Relaxed structures: YScSi2O7

One point defect at a time was put into YScSi2O7: O vacancy (site 5 of 5); Si interstitial. The perfect cell has 44 atoms. Its lattice was held, and the atoms relaxed.

YScSi2O7 (C2/m), relaxed in r2SCAN:
{"group": "C2/m", "cell": {"a": 10.374, "b": 8.662, "c": 6.724, "beta": 117.6}, "sites": [["O", "4i", 0.1395, 0, 0.5209], ["O", "4i", 0.1399, 0.5, 0.028], ["O", "4i", 0.2272, 0, 0.2249], ["O", "8j", 0.1109, 0.346, 0.3943], ["O", "8j", 0.1114, 0.1552, 0.8519], ["Sc", "4h", 0, 0.1889, 0.5], ["Si", "4i", 0.2039, 0, 0.9683], ["Si", "4i", 0.2104, 0.5, 0.5021], ["Y", "4g", 0, 0.299, 0]]}

YScSi2O7 (C2/m), relaxed in PBEsol:
{"group": "C2/m", "cell": {"a": 10.372, "b": 8.645, "c": 6.693, "beta": 117.44}, "sites": [["O", "4i", 0.1389, 0, 0.523], ["O", "4i", 0.1396, 0.5, 0.0309], ["O", "4i", 0.2274, 0, 0.2254], ["O", "8j", 0.11, 0.3449, 0.3922], ["O", "8j", 0.1108, 0.1565, 0.8513], ["Sc", "4h", 0, 0.1892, 0.5], ["Si", "4i", 0.2036, 0, 0.9664], ["Si", "4i", 0.21, 0.5, 0.4998], ["Y", "4g", 0, 0.2992, 0]]}

A neutral O vacancy (site 5 of 5) in YScSi2O7 (C2/m), 44-atom cell, relaxed in r2SCAN:
43
Lattice="4.3166 -4.3312 -4.6005 -4.3166 -4.3312 4.6005 -4.8153 0 -9.1889" pbc="T T T"
O -0.895 -4.331 -11.647
Si -2.443 -4.331 -11.11
O -2.694 -5.668 -10.197
O -2.694 -2.995 -10.197
O -0.172 -5.663 -8.167
O -0.172 -2.999 -8.167
O -3.276 -7.317 -8.136
O -3.276 -1.345 -8.136
O -4.352 -4.331 -7.902
Si -0.455 -4.331 -7.258
O -1.997 -4.331 -6.735
Si 3.027 -4.331 -6.677
Si -3.603 -4.331 -6.478
O -6.318 -4.331 -5.87
O 0.404 -4.331 -5.876
O -3.915 -5.669 -5.596
O -3.915 -2.994 -5.596
Sc -5.772 -5.963 -4.587
Sc 0.983 -5.96 -4.611
Sc -5.772 -2.7 -4.587
Sc 0.983 -2.703 -4.611
Y -2.402 -6.911 -4.547
Y -2.402 -1.752 -4.547
O -0.871 -5.666 -3.574
O -0.871 -2.997 -3.574
O -5.238 -4.331 -3.294
O 1.515 -4.331 -3.312
Si -7.917 -4.331 -2.676
Si -1.214 -4.331 -2.712
O -2.829 -4.331 -2.483
Si -4.368 -4.331 -1.909
O -0.475 -4.331 -1.284
O -7.185 -4.331 -1.229
O -1.559 -7.326 -1.09
O -1.559 -1.337 -1.09
O -4.622 -5.66 -0.987
O -4.622 -3.003 -0.987
Y -0.015 -6.098 -0.019
Y -0.015 -2.564 -0.019
O -2.106 -5.668 1.014
O -2.106 -2.994 1.014
Si -2.382 -4.331 1.927
O -3.926 -4.331 2.465

A neutral O vacancy (site 5 of 5) in YScSi2O7 (C2/m), 44-atom cell, relaxed in PBEsol:
43
Lattice="4.2977 -4.3224 -4.6076 -4.2977 -4.3224 4.6076 -4.7907 0 -9.1998" pbc="T T T"
O -0.89 -4.322 -11.658
Si -2.443 -4.322 -11.12
O -2.689 -5.666 -10.202
O -2.689 -2.979 -10.202
O -3.258 -7.29 -8.152
O -0.158 -5.662 -8.185
O -0.158 -2.983 -8.185
O -3.258 -1.355 -8.152
O -4.348 -4.322 -7.916
Si -0.436 -4.322 -7.272
O -1.983 -4.322 -6.744
Si 2.996 -4.322 -6.689
Si -3.596 -4.322 -6.485
O -6.272 -4.322 -5.87
O 0.423 -4.322 -5.881
O -3.897 -5.668 -5.597
O -3.897 -2.977 -5.597
Y -2.39 -6.895 -4.556
Sc -5.745 -5.952 -4.592
Sc 0.982 -5.95 -4.617
Sc -5.745 -2.692 -4.592
Sc 0.982 -2.695 -4.617
Y -2.39 -1.75 -4.556
O -0.866 -5.666 -3.584
O -0.866 -2.979 -3.584
O -5.233 -4.322 -3.301
O 1.491 -4.322 -3.323
Si -7.868 -4.322 -2.681
Si -1.198 -4.322 -2.717
O -2.819 -4.322 -2.483
Si -4.362 -4.322 -1.905
O -0.453 -4.322 -1.282
O -7.133 -4.322 -1.224
O -1.551 -7.301 -1.083
O -1.551 -1.344 -1.083
O -4.612 -5.657 -0.977
O -4.612 -2.987 -0.977
Y -0.016 -6.084 -0.02
Y -0.016 -2.561 -0.02
O -2.086 -5.666 1.009
O -2.086 -2.978 1.009
Si -2.361 -4.322 1.927
O -3.91 -4.322 2.462

A neutral Si interstitial in YScSi2O7 (C2/m), 44-atom cell, relaxed in r2SCAN:
45
Lattice="4.3166 -4.3312 -4.6005 -4.3166 -4.3312 4.6005 -4.8153 0 -9.1889" pbc="T T T"
O -0.885 -4.401 -11.611
Si -2.418 -4.411 -11.098
O -2.707 -5.713 -10.173
O -2.683 -3.046 -10.239
Y -4.773 -6.102 -9.166
O -0.246 -2.993 -8.216
O -3.279 -1.395 -8.192
O -3.314 -7.4 -8.148
O 2.449 -4.374 -7.945
O -4.192 -4.337 -7.911
O -0.899 -5.524 -7.576
Si -0.638 -3.992 -7.011
Si -3.688 -4.124 -6.408
O -2.088 -3.626 -6.366
O -6.286 -4.336 -5.886
O 0.408 -4.11 -5.807
O -4.194 -2.749 -5.704
O -3.826 -5.516 -5.579
Y -2.27 -1.856 -4.784
Sc -5.796 -5.974 -4.715
Sc 1.156 -5.935 -4.661
Y -2.463 -6.942 -4.508
Sc -5.784 -2.73 -4.465
Sc 1.044 -2.711 -4.474
O -0.72 -5.781 -3.747
O -0.873 -3.087 -3.537
O -5.293 -4.561 -3.33
O 1.554 -4.344 -3.296
Si -1.141 -4.511 -2.811
O -2.756 -4.888 -2.688
Si -7.931 -4.412 -2.697
Si -3.813 -2.145 -2.497
Si -4.264 -4.648 -2.093
Si -1.103 -8.572 -1.925
O -0.499 -4.441 -1.338
O -7.187 -4.336 -1.262
O -4.445 -3.23 -1.238
O -1.514 -7.244 -1.073
O -4.528 -5.805 -1.014
O -1.265 -1.173 -0.936
Y 0.071 -2.652 -0.086
O -1.938 -2.988 0.949
O -2.05 -5.639 1.057
Si -2.291 -4.261 1.896
O -3.835 -4.085 2.357

A neutral Si interstitial in YScSi2O7 (C2/m), 44-atom cell, relaxed in PBEsol:
45
Lattice="4.2977 -4.3224 -4.6076 -4.2977 -4.3224 4.6076 -4.7907 0 -9.1998" pbc="T T T"
O -0.881 -4.399 -11.621
Si -2.419 -4.405 -11.106
O -2.705 -5.711 -10.174
O -2.679 -3.029 -10.248
Y -4.752 -6.085 -9.178
O -3.303 -7.375 -8.165
O -0.236 -2.965 -8.224
O -3.26 -1.404 -8.207
O 2.42 -4.373 -7.963
O -4.193 -4.326 -7.921
O -0.879 -5.51 -7.615
Si -0.626 -3.981 -7.02
Si -3.696 -4.115 -6.405
O -2.08 -3.622 -6.364
O -6.225 -4.324 -5.893
O 0.426 -4.119 -5.811
O -4.171 -2.72 -5.697
O -3.812 -5.518 -5.577
Y -2.254 -1.849 -4.804
Sc -5.768 -5.962 -4.718
Sc 1.145 -5.932 -4.668
Y -2.455 -6.924 -4.504
Sc -5.754 -2.72 -4.455
Sc 1.042 -2.708 -4.483
O -0.713 -5.782 -3.756
O -0.864 -3.065 -3.554
O -5.293 -4.54 -3.334
O 1.526 -4.342 -3.305
Si -1.12 -4.497 -2.821
O -2.74 -4.889 -2.707
Si -7.884 -4.402 -2.698
Si -3.766 -2.141 -2.511
Si -4.248 -4.626 -2.098
Si -1.111 -8.562 -1.926
O -0.484 -4.423 -1.336
O -7.136 -4.316 -1.256
O -4.412 -3.21 -1.217
O -1.508 -7.223 -1.071
O -4.507 -5.802 -1.021
O -1.273 -1.185 -0.931
Y 0.069 -2.646 -0.083
O -1.93 -2.974 0.945
O -2.028 -5.639 1.05
Si -2.267 -4.257 1.897
O -3.816 -4.094 2.368
